Computed properties of HfZrTi2N4 (R3m)

The starting structure is that of TiN (Fm-3m), with 1/4 of the Ti replaced by Hf and 1/4 of the Ti replaced by Zr in one ordered arrangement.

How was it computed?
Structure relaxed by PBE in the program VASP. Relaxed separately: the machine-learned potential PET-OMAD-S.

Computing times, on virtual CPUs of a shared server
Method | k-points | One run
PBE (VASP) | 12×12×12 | 3.2 min on 6 CPUs
r2SCAN (VASP) | 12×12×12 | 5.3 min on 12 CPUs
PET-OMAD-S | n/a | under 1 s on 1 CPU
One run is the wall time to compute the 8-atom cell from scratch, at fixed geometry with those k-points, plus any analysis of its bands, orbitals and charges, which differs between methods.

The density of states is a broadened average over interpolated bands, and can be 20% or more from the value at the Fermi level itself.

Where are the atoms?
The crystal is trigonal (R3m). Its primitive cell in JSON:
{"lattice_angstrom": [[-1.564, 2.7089, 0.0], [1.564, 2.7089, 0.0], [0.0, -1.8059, -10.1789]], "species": ["N", "N", "N", "N", "Ti", "Ti", "Zr", "Hf"], "fractional": [[0.1288, 0.1288, 0.3865], [0.8747, 0.8747, 0.624], [0.6193, 0.6193, 0.8578], [0.377, 0.377, 0.1311], [0.503, 0.503, 0.509], [0.2469, 0.2469, 0.7407], [0.9974, 0.9974, 0.9922], [0.7529, 0.7529, 0.2587]]}

What does the calculation predict?
Property | Method and value
Formation energy (eV/atom) | PBE gives −1.715, PET-OMAD-S gives −1.930
Volume per atom (Å³) | PBE gives 10.78, PET-OMAD-S gives 10.45
Bulk modulus (GPa) | PET-OMAD-S gives 253
Density of states at E_F (states/eV per atom) | PBE gives 0.35

It has no band gap in PBE.

What is known of its stability?
At 0 K, PET-OMAD-S finds no imaginary vibration in a supercell of 32 atoms.